Orthorhombic Ni2InSb3O8 from first principles

The starting structure is that of FeSb2O4 (C2), with Fe replaced by Ni, and the Sb on one of its sites replaced by In.

VASP relaxed the atoms and the lattice in PBE+U, with PBE PAW potentials (O, Ni_pv, In_d, Sb), a 520 eV cutoff, Gaussian smearing of 0.05 eV, U = 6.2 eV on Ni d and 3×3×4 k-points along the computed cell's own vectors. r2SCAN was run once at that geometry, with no U, from the same starting spins. The spins are collinear and spin–orbit coupling is left out, so no moment has an orbital part. An atom's moment is the part within a sphere round it, so the atoms' moments needn't add up to the cell's. In a test, such moments on V to Ni lay typically 0.2 to 0.4 μB from measured ordered moments. In a test, a search of spin orders like the one below ended with antiparallel spins for three in four known antiferromagnets, and with parallel ones for seven in eight ferromagnets.

Computing times, on virtual CPUs of a shared server
Method | k-points | Work | Runs | Total CPU time
PBE+U (VASP) | 3×3×4 | 1 cell of 28 atoms, relaxed | 7 | 7.1 h
r2SCAN (VASP) | 3×3×4 | 1 cell of 28 atoms, fixed geometry | 1 | 92 min
A total includes any relaxation, mostly from another method's geometry, and further runs for band edges, spin states, other properties or references, whose cells and meshes can differ.

A machine-learned potential finds that the relaxed structure, once disturbed, distorts and gains about 17 meV per atom or more. The PBE+U formation energy is against the pure elements, each relaxed by the same method but with no U on Ni. It includes the fitted corrections of Wang et al. (2021) that the Materials Project uses: −0.687 eV for each O and −2.541 eV for each Ni. In a test on known compounds, such values lay typically 0.05 eV per atom from measured enthalpies, and over 0.18 in one case of ten. It doesn't show whether the crystal is stable against other compounds.

The crystal is orthorhombic (Ama2). Its 28-atom cell in POSCAR format:
Ni2InSb3O8
1.0
5.9022 -5.7999 0.0049
5.9022 5.7999 0.0049
-0.0053 0 6.4713
O Ni In Sb
16 4 2 6
Direct
0.3211 0.6789 0.5
0.1574 0.1827 0.9608
0.8173 0.8426 0.4608
0.3211 0.6789 0
0.1574 0.1827 0.5392
0.8173 0.8426 0.0392
0.6767 0.3233 0
0.6767 0.3233 0.5
0.9208 0.1622 0.25
0.6316 0.5963 0.75
0.4037 0.3684 0.25
0.8378 0.0792 0.75
0.1134 0.8867 0.25
0.3677 0.4055 0.75
0.5945 0.6323 0.25
0.1133 0.8866 0.75
0.0014 0.9986 0.5
0.4989 0.5011 0
0.4989 0.5011 0.5
0.0014 0.9986 0
0.1747 0.2816 0.25
0.7184 0.8253 0.75
0.8282 0.67 0.25
0.1725 0.6554 0.75
0.3446 0.8275 0.25
0.33 0.1718 0.75
0.8261 0.3228 0.75
0.6772 0.1739 0.25

Spin moments in μB, in the same order of atoms:
PBE+U: −0.02 0.02 0.02 −0.02 0.02 0.02 −0.02 −0.02 0.05 −0.05 −0.05 0.05 0.05 −0.04 −0.04 0.05 1.78 −1.79 −1.79 1.78 0.00 0.00 0.00 0.00 0.00 0.00 0.00 0.00
r2SCAN: −0.03 0.03 0.03 −0.03 0.03 0.03 −0.03 −0.03 0.08 −0.09 −0.09 0.08 0.09 −0.07 −0.07 0.09 1.67 −1.67 −1.67 1.67 0.00 0.00 0.00 0.00 0.00 0.00 0.00 0.00

Net spin moment of the 28-atom cell: PBE+U gives 0.00 μB, r2SCAN gives 0.01 μB
Formation energy: PBE+U gives −1.559 eV/atom
Volume: PBE+U gives 15.82 Å³ per atom

In PBE+U the state given has antiparallel spins that cancel, and a gap at the computed k-points. Its spins started with sizes of 3 μB on Ni. The crystal was first relaxed from a start with parallel spins, and two other patterns of signs were then tried at that geometry. The lower lay 4 meV per atom of Ni below the first state, so it was relaxed in its turn and is the one given. The first had parallel spins, with a net moment of 8.00 μB for this cell. So small a difference leaves the true order open. The relaxation kept the symmetry of the atoms and their starting spins. Any distortions of under 0.02 Å were then averaged out. The crystal started in the space group C2 and ended in Ama2. That change may belong to this one state at 0 K, and need not be seen in a sample.